Relaxed structures: La2AsTe

Films of La2AsTe were cut with (10-10) or (11-20) faces. Each has the bulk's composition, and bare surfaces. Indices refer to the conventional cell of the ordered crystal (R-3m). On the cubic axes of the simpler crystal in which As and Te aren't told apart, (10-10) is of the type {211} and (11-20) is of the type {110}. The in-plane lattice was held at the bulk's, and all atoms relaxed.

La2AsTe (R-3m), relaxed in PBEsol:
{"group": "R-3m", "cell": {"a": 4.381, "c": 22.038}, "sites": [["As", "3a", 0, 0, 0], ["La", "6c", 0, 0, 0.2584], ["Te", "3b", 0, 0, 0.5]]}

The (10-10) surface of La2AsTe (R-3m), 11.4 Å film, relaxed in r2SCAN:
36
Lattice="4.4468 0 0 0 22.3904 0 0 0 23.1188" pbc="T T F"
Te 2.223 20.939 5.506
As 2.223 7.548 6.624
La 2.223 1.458 6.702
La 2.223 13.485 6.688
Te 0 3.591 7.588
La 0 9.018 7.58
As 0 15.025 7.703
La 0 20.768 7.78
La 2.223 5.718 8.772
Te 2.223 11.268 8.847
La 2.223 16.563 9.148
As 2.223 22.364 9.226
As 0 7.441 10.191
La 0 1.668 10.341
La 0 13.266 10.304
Te 0 18.694 10.255
La 2.223 9.165 11.419
Te 2.223 3.732 11.559
As 2.223 14.927 11.559
La 2.223 20.689 11.7
La 0 5.795 12.778
La 0 16.588 12.815
As 0 0.022 12.927
Te 0 11.16 12.864
As 2.223 7.49 13.893
La 2.223 13.291 13.971
La 2.223 1.746 14.347
Te 2.223 18.586 14.272
La 0 9.086 15.339
As 0 14.829 15.416
Te 0 3.872 15.531
La 0 20.836 15.539
La 2.223 6.005 16.417
La 2.223 16.369 16.431
As 2.223 22.306 16.495
Te 2.223 8.915 17.612

The (10-10) surface of La2AsTe (R-3m), 11.4 Å film, relaxed in PBEsol:
36
Lattice="4.3814 0 0 0 22.0378 0 0 0 23.1188" pbc="T T F"
Te 2.191 20.645 5.564
La 2.191 1.47 6.742
As 2.191 7.426 6.711
La 2.191 13.22 6.761
Te 0 3.549 7.643
La 0 8.902 7.679
As 0 14.768 7.761
La 0 20.428 7.831
La 2.191 5.616 8.862
Te 2.191 11.073 8.919
La 2.191 16.312 9.169
As 2.191 22.023 9.222
As 0 7.324 10.224
La 0 13.032 10.334
Te 0 18.398 10.268
La 0 1.658 10.362
La 2.191 9.032 11.447
Te 2.191 3.673 11.559
As 2.191 14.692 11.559
La 2.191 20.351 11.672
La 0 5.688 12.757
La 0 16.352 12.785
As 0 0.022 12.895
Te 0 10.986 12.851
As 2.191 7.361 13.897
La 2.191 13.072 13.949
Te 2.191 18.311 14.2
La 2.191 1.73 14.257
La 0 8.955 15.288
As 0 14.615 15.358
La 0 20.482 15.44
Te 0 3.797 15.475
La 2.191 5.876 16.377
La 2.191 16.164 16.357
As 2.191 21.958 16.408
Te 2.191 8.739 17.555

The (11-20) surface of La2AsTe (R-3m), 11.0 Å film, relaxed in r2SCAN:
20
Lattice="7.8927 0.0026 0 -2.5078 7.2824 0 0 0 21.7631" pbc="T T F"
Te 3.946 0.001 6.316
As -1.254 3.641 6.516
La 1.132 1.822 6.66
La 4.253 5.463 6.66
La 5.456 1.873 8.624
La -0.071 5.412 8.624
As 0 0 8.65
Te 2.692 3.643 8.666
Te 3.946 0.001 10.882
La 1.142 1.762 10.882
As -1.254 3.641 10.882
La 4.243 5.523 10.882
As 0 0 13.113
La 5.456 1.873 13.139
Te 2.692 3.643 13.097
La -0.071 5.412 13.139
La 1.132 1.822 15.103
La 4.253 5.463 15.103
As -1.254 3.641 15.248
Te 3.946 0.001 15.447

The (11-20) surface of La2AsTe (R-3m), 11.0 Å film, relaxed in PBEsol:
20
Lattice="7.7693 0.0001 0 -2.4709 7.1753 0 0 0 21.7631" pbc="T T F"
Te 3.885 0 6.38
As -1.235 3.588 6.569
La 1.13 1.792 6.709
La 4.168 5.384 6.709
As 0 0 8.684
La 5.361 1.84 8.663
Te 2.649 3.588 8.704
La -0.063 5.335 8.663
Te 3.885 0 10.882
La 1.139 1.739 10.882
As -1.235 3.588 10.882
La 4.159 5.436 10.882
As 0 0 13.079
La 5.361 1.84 13.1
Te 2.649 3.588 13.06
La -0.063 5.335 13.1
La 1.13 1.792 15.054
La 4.168 5.384 15.054
As -1.235 3.588 15.195
Te 3.885 0 15.383
